Relaxed structures: MgGeCS

In MgGeCS, a fraction x of the S atoms was replaced by Se. Every composition used one cell of 8 atoms with 2 of these sites, and the atoms and the lattice relaxed.

MgGeCS (Pmm2), relaxed in PBE+D3 (VASP):
{"group": "Pmm2", "cell": {"a": 3.37, "b": 3.656, "c": 5.499}, "sites": [["C", "1b", 0, 0.5, 0.7306], ["Ge", "1d", 0.5, 0.5, 0.555], ["Mg", "1a", 0, 0, 0.9454], ["S", "1c", 0.5, 0, 0.2691]]}

MgGeCS (Pmm2), relaxed in rSCAN (VASP):
{"group": "Pmm2", "cell": {"a": 3.35, "b": 3.635, "c": 5.492}, "sites": [["C", "1b", 0, 0.5, 0.7288], ["Ge", "1d", 0.5, 0.5, 0.5562], ["Mg", "1a", 0, 0, 0.9442], ["S", "1c", 0.5, 0, 0.2707]]}

Mg2Ge2C2SeS (Fmm2), relaxed in PBEsol (GPAW):
{"group": "Fmm2", "cell": {"a": 6.742, "b": 7.362, "c": 11.211}, "sites": [["C", "8b", 0.25, 0.25, 0.1153], ["Ge", "8c", 0, 0.2447, 0.5299], ["Mg", "8d", 0.2413, 0, 0.2185], ["S", "4a", 0, 0, 0.3883], ["Se", "4a", 0, 0, 0.8841]]}

Mg2Ge2C2SeS (Fmm2), relaxed in PBE+D3 (VASP):
{"group": "Fmm2", "cell": {"a": 6.791, "b": 7.415, "c": 11.176}, "sites": [["C", "8b", 0.25, 0.25, 0.1163], ["Ge", "8c", 0, 0.2446, 0.5297], ["Mg", "8d", 0.2403, 0, 0.2192], ["S", "4a", 0, 0, 0.3867], ["Se", "4a", 0, 0, 0.8828]]}

Mg2Ge2C2SeS (Fmm2), relaxed in rSCAN (VASP):
{"group": "Fmm2", "cell": {"a": 6.752, "b": 7.372, "c": 11.176}, "sites": [["C", "8b", 0.25, 0.25, 0.1153], ["Ge", "8c", 0, 0.2449, 0.5302], ["Mg", "8d", 0.2416, 0, 0.2189], ["S", "4a", 0, 0, 0.3876], ["Se", "4a", 0, 0, 0.8835]]}

MgGeCSe (Pmm2), relaxed in r2SCAN (VASP):
{"group": "Pmm2", "cell": {"a": 3.397, "b": 3.74, "c": 5.687}, "sites": [["C", "1b", 0, 0.5, 0.7318], ["Ge", "1d", 0.5, 0.5, 0.5651], ["Mg", "1a", 0, 0, 0.9314], ["Se", "1c", 0.5, 0, 0.2717]]}

MgGeCSe (Pmm2), relaxed in PBEsol (GPAW):
{"group": "Pmm2", "cell": {"a": 3.395, "b": 3.733, "c": 5.704}, "sites": [["C", "1b", 0, 0.5, 0.7325], ["Ge", "1d", 0.5, 0.5, 0.5643], ["Mg", "1a", 0, 0, 0.9305], ["Se", "1c", 0.5, 0, 0.2728]]}

MgGeCSe (Pmm2), relaxed in PBE+D3 (VASP):
{"group": "Pmm2", "cell": {"a": 3.421, "b": 3.761, "c": 5.682}, "sites": [["C", "1d", 0.5, 0.5, 0.7347], ["Ge", "1b", 0, 0.5, 0.5639], ["Mg", "1c", 0.5, 0, 0.9314], ["Se", "1a", 0, 0, 0.27]]}

MgGeCSe (Pmm2), relaxed in rSCAN (VASP):
{"group": "Pmm2", "cell": {"a": 3.402, "b": 3.739, "c": 5.686}, "sites": [["C", "1b", 0, 0.5, 0.7326], ["Ge", "1d", 0.5, 0.5, 0.5648], ["Mg", "1a", 0, 0, 0.9313], ["Se", "1c", 0.5, 0, 0.2713]]}
